Relaxed structures: TaW3Se8

One point defect at a time was put into TaW3Se8: W-on-Se antisite (site 1 of 4); Ta-on-W antisite (site 2 of 2). The perfect cell has 24 atoms. Its lattice was held, and the atoms relaxed.

A neutral W-on-Se antisite (site 1 of 4) in TaW3Se8 (Imm2), 24-atom cell, relaxed in r2SCAN+D3(BJ):
24
Lattice="6.6763 0 0 -3.3381 0 5.7814 -1.6691 -12.9575 -2.8907" pbc="T T T"
Se 0.02 -11.336 -1.893
Se 3.315 -11.331 -1.89
Se 1.664 -8.097 -0.96
Se 5.013 -8.096 -0.962
Se 1.682 -4.794 -0.967
Se 4.995 -4.795 -0.967
Se 1.669 -11.302 0.922
Se -1.671 -11.201 0.934
W -1.672 -6.444 0.967
W 1.673 -6.442 0.968
Se 1.696 -1.706 0.997
Se 4.978 -1.705 0.996
Se 0.002 -8.098 1.925
Se 3.337 -8.098 1.931
Se 0 -4.797 1.942
Se 3.339 -4.795 1.927
W 3.338 -0.016 1.942
W -0.002 -0.048 2.004
W 0.005 -1.774 3.792
Se 3.336 -1.737 3.811
W 0 -6.459 3.856
W -3.337 -6.438 3.852
Ta -1.615 -0.036 4.778
Ta 1.616 -0.031 4.781

A neutral W-on-Se antisite (site 1 of 4) in TaW3Se8 (Imm2), 24-atom cell, relaxed in rVV10:
24
Lattice="6.7796 0 0 -3.3898 0 5.8746 -1.6949 -13.0782 -2.9373" pbc="T T T"
Se 0.022 -11.411 -1.924
Se 3.368 -11.411 -1.924
Se 1.69 -8.201 -0.975
Se 5.09 -8.2 -0.978
Se 1.707 -4.833 -0.981
Se 5.073 -4.833 -0.981
Se 1.695 -11.378 0.938
Se -1.695 -11.276 0.949
W -1.699 -6.516 0.983
W 1.699 -6.514 0.984
Se 1.724 -1.728 1.01
Se 5.056 -1.727 1.01
Se 0.001 -8.202 1.958
Se 3.389 -8.202 1.963
Se -0.001 -4.835 1.973
Se 3.39 -4.834 1.958
W 0 -0.041 2.039
W 3.389 -0.003 1.974
W -3.389 -6.509 3.914
W 0 -6.529 3.919
W -0.001 -1.789 3.855
Se 3.39 -1.76 3.874
Ta -1.64 -0.024 4.854
Ta 1.64 -0.025 4.854

A neutral Ta-on-W antisite (site 2 of 2) in TaW3Se8 (Imm2), 24-atom cell, relaxed in r2SCAN+D3(BJ):
24
Lattice="6.6763 0 0 -3.3381 0 5.7814 -1.6691 -12.9575 -2.8907" pbc="T T T"
Se 0.008 -11.29 -1.928
Se 3.326 -11.318 -1.921
Se 1.669 -8.128 -0.964
Se 5.007 -8.127 -0.964
Se 1.669 -4.831 -0.963
Se 5.007 -4.83 -0.963
Se 1.674 -11.287 0.958
Se -1.67 -11.204 0.964
W -1.669 -6.479 0.963
W 1.669 -6.479 0.963
Se 1.677 -1.668 0.963
Se 4.995 -1.639 0.97
Se 0 -8.127 1.928
Se 3.338 -8.127 1.927
Se 0 -4.83 1.926
Se 3.338 -4.83 1.927
W 3.312 0 1.945
Ta 0.024 0 1.999
Se 3.343 -1.67 3.849
W -3.338 -6.479 3.854
W 0 -6.479 3.854
Se -0.001 -1.754 3.855
Ta -1.616 0 4.786
Ta 1.621 0 4.76

A neutral Ta-on-W antisite (site 2 of 2) in TaW3Se8 (Imm2), 24-atom cell, relaxed in rVV10:
24
Lattice="6.7796 0 0 -3.3898 0 5.8746 -1.6949 -13.0782 -2.9373" pbc="T T T"
Se 0.008 -11.384 -1.957
Se 3.38 -11.397 -1.954
Se 1.695 -8.221 -0.979
Se 5.084 -8.22 -0.979
Se 1.694 -4.858 -0.978
Se 5.085 -4.858 -0.978
Se 1.697 -11.379 0.972
Se -1.695 -11.293 0.979
W -1.695 -6.539 0.979
W 1.695 -6.539 0.979
Se 1.703 -1.695 0.98
Se 5.075 -1.681 0.983
Se 0 -8.22 1.959
Se 3.389 -8.22 1.959
Se 0 -4.858 1.958
Se 3.39 -4.858 1.959
Ta 0.011 0 2.027
W 3.378 0 1.969
W -3.39 -6.539 3.917
W 0 -6.539 3.917
Se 0 -1.785 3.916
Se 3.392 -1.699 3.909
Ta 1.644 0 4.849
Ta -1.642 0 4.861
